Hf8Zr3TiN4 (C2/m)

Hf8Zr3TiN4 was built from Hf2TiN (Immm) by replacing 75% of the Ti by Zr in an ordered pattern.

Method
r2SCAN: meta-GGA DFT (VASP), gave the structure
PBEsol: plane-wave DFT (VASP), relaxed for itself
PET-MAD-S 1.6: machine-learned potential, relaxed for itself

Computing times, on virtual CPUs of a shared Intel Xeon server
Method | k-points | One run
r2SCAN (VASP) | 7×5×5 | 6.8 min on 16 CPUs
PBEsol (VASP) | 7×5×5 | 3.5 min on 12 CPUs
PET-MAD-S 1.6 | n/a | under 1 s on 1 CPU
One run is the wall time to compute the 16-atom cell from scratch, at fixed geometry with those k-points, plus any analysis of its bands, orbitals and charges, which differs between methods.

The density of states is a broadened average over interpolated bands, and can be 20% or more from the value at the Fermi level itself.

Structure
The crystal is monoclinic (C2/m). Its primitive cell in extended XYZ format, in Å:
16
Lattice="3.2402 4.4794 0 -4.8627 2.2415 4.7535 4.8627 -2.2415 4.7535" pbc="T T T"
N 4.857 0.016 4.754
N -1.617 4.463 4.754
N 1.627 4.379 4.754
N 1.614 0.101 4.754
Zr 0 0 0
Zr -1.612 2.207 4.754
Zr 4.852 2.273 4.754
Ti 1.62 2.24 4.754
Hf 3.23 0.024 3.249
Hf 1.62 2.24 7.999
Hf 0.01 4.455 3.249
Hf 0 0 3.249
Hf 0 0 6.258
Hf 3.23 0.024 6.258
Hf 1.62 2.24 1.508
Hf 0.01 4.455 6.258

Stability
At 0 K, PET-MAD-S 1.6 finds no imaginary vibration in a supercell of 32 atoms. Its r2SCAN energy of mixing from Hf2TiN and Hf2ZrN in the Immm structure is +17 meV/atom.

Properties
Property | r2SCAN | PBEsol | PET-MAD-S 1.6
Formation energy (eV/atom) | −1.020 | −1.014 | −0.963
Volume per atom (Å³) | 17.26 | 16.86 | 17.20
Bulk modulus (GPa) | n/a | n/a | 131
Density of states within 0.4 eV of E_F (states/eV per atom) | 0.59 | 0.66 | n/a

It has no band gap in r2SCAN, and the states at the Fermi level are mainly Hf d and Zr d.